Relaxed structures: LuTaSe4

A uniaxial stress strained LuTaSe4 along [010]. Positive strain is tensile. The atoms and the rest of the lattice relaxed, so that the only stress is the imposed one.

LuTaSe4 (P2/c), -1% uniaxial strain along [010], relaxed in HSE06:
{"group": "P2/c", "cell": {"a": 6.489, "b": 6.873, "c": 6.752, "beta": 103.57}, "sites": [["Lu", "2e", 0, 0.2456, 0.75], ["Se", "4g", 0.2332, 0.0779, 0.1205], ["Se", "4g", 0.2594, 0.4313, 0.4913], ["Ta", "2f", 0.5, 0.3241, 0.25]]}

LuTaSe4 (P2/c), -1% uniaxial strain along [010], relaxed in PBEsol:
{"group": "P2/c", "cell": {"a": 6.442, "b": 6.748, "c": 6.698, "beta": 104.37}, "sites": [["Lu", "2e", 0, 0.2459, 0.75], ["Se", "4g", 0.2306, 0.0721, 0.125], ["Se", "4g", 0.2552, 0.43, 0.4883], ["Ta", "2f", 0.5, 0.3259, 0.25]]}

LuTaSe4 (P2/c), -1% uniaxial strain along [010], relaxed in r2SCAN:
{"group": "P2/c", "cell": {"a": 6.49, "b": 6.868, "c": 6.75, "beta": 103.46}, "sites": [["Lu", "2e", 0, 0.2438, 0.75], ["Se", "4g", 0.2344, 0.0767, 0.1188], ["Se", "4g", 0.2578, 0.4307, 0.4912], ["Ta", "2f", 0.5, 0.325, 0.25]]}

LuTaSe4 (P2/c), -2% uniaxial strain along [010], relaxed in HSE06:
{"group": "P2/c", "cell": {"a": 6.511, "b": 6.803, "c": 6.781, "beta": 103.81}, "sites": [["Lu", "2e", 0, 0.2452, 0.75], ["Se", "4g", 0.233, 0.0763, 0.1212], ["Se", "4g", 0.2593, 0.4317, 0.4894], ["Ta", "2f", 0.5, 0.3244, 0.25]]}

LuTaSe4 (P2/c), -2% uniaxial strain along [010], relaxed in PBEsol:
{"group": "P2/c", "cell": {"a": 6.465, "b": 6.68, "c": 6.726, "beta": 104.54}, "sites": [["Lu", "2e", 0, 0.2461, 0.75], ["Se", "4g", 0.2305, 0.0707, 0.1252], ["Se", "4g", 0.2556, 0.4297, 0.4871], ["Ta", "2f", 0.5, 0.3261, 0.25]]}

LuTaSe4 (P2/c), -2% uniaxial strain along [010], relaxed in r2SCAN:
{"group": "P2/c", "cell": {"a": 6.511, "b": 6.799, "c": 6.779, "beta": 103.7}, "sites": [["Lu", "2e", 0, 0.2434, 0.75], ["Se", "4g", 0.2343, 0.0749, 0.1197], ["Se", "4g", 0.2577, 0.4313, 0.4891], ["Ta", "2f", 0.5, 0.3254, 0.25]]}

LuTaSe4 (P2/c), -3% uniaxial strain along [010], relaxed in HSE06:
{"group": "P2/c", "cell": {"a": 6.534, "b": 6.734, "c": 6.811, "beta": 104.04}, "sites": [["Lu", "2e", 0, 0.2448, 0.75], ["Se", "4g", 0.2328, 0.0747, 0.1218], ["Se", "4g", 0.2595, 0.4319, 0.4876], ["Ta", "2f", 0.5, 0.3248, 0.25]]}

LuTaSe4 (P2/c), -3% uniaxial strain along [010], relaxed in PBEsol:
{"group": "P2/c", "cell": {"a": 6.487, "b": 6.611, "c": 6.755, "beta": 104.7}, "sites": [["Lu", "2e", 0, 0.2463, 0.75], ["Se", "4g", 0.2304, 0.0694, 0.1252], ["Se", "4g", 0.256, 0.4293, 0.486], ["Ta", "2f", 0.5, 0.3264, 0.25]]}

LuTaSe4 (P2/c), -3% uniaxial strain along [010], relaxed in r2SCAN:
{"group": "P2/c", "cell": {"a": 6.535, "b": 6.73, "c": 6.81, "beta": 103.98}, "sites": [["Lu", "2e", 0, 0.2428, 0.75], ["Se", "4g", 0.2341, 0.0732, 0.1206], ["Se", "4g", 0.2576, 0.4319, 0.4869], ["Ta", "2f", 0.5, 0.326, 0.25]]}

LuTaSe4 (P2/c), -3% uniaxial strain along [010], other dimensions held, relaxed in HSE06:
{"group": "P2/c", "cell": {"a": 6.47, "b": 6.734, "c": 6.725, "beta": 103.34}, "sites": [["Lu", "2e", 0, 0.2465, 0.75], ["Se", "4g", 0.2331, 0.0738, 0.1207], ["Se", "4g", 0.2585, 0.4306, 0.4906], ["Ta", "2f", 0.5, 0.323, 0.25]]}

LuTaSe4 (P2/c), -3% uniaxial strain along [010], other dimensions held, relaxed in PBEsol:
{"group": "P2/c", "cell": {"a": 6.422, "b": 6.611, "c": 6.671, "beta": 104.19}, "sites": [["Lu", "2e", 0, 0.2477, 0.75], ["Se", "4g", 0.2309, 0.0683, 0.1244], ["Se", "4g", 0.2545, 0.4282, 0.488], ["Ta", "2f", 0.5, 0.3253, 0.25]]}

LuTaSe4 (P2/c), -3% uniaxial strain along [010], other dimensions held, relaxed in r2SCAN:
{"group": "P2/c", "cell": {"a": 6.47, "b": 6.73, "c": 6.72, "beta": 103.18}, "sites": [["Lu", "2e", 0, 0.2446, 0.75], ["Se", "4g", 0.2345, 0.0725, 0.119], ["Se", "4g", 0.2567, 0.4304, 0.4901], ["Ta", "2f", 0.5, 0.3241, 0.25]]}
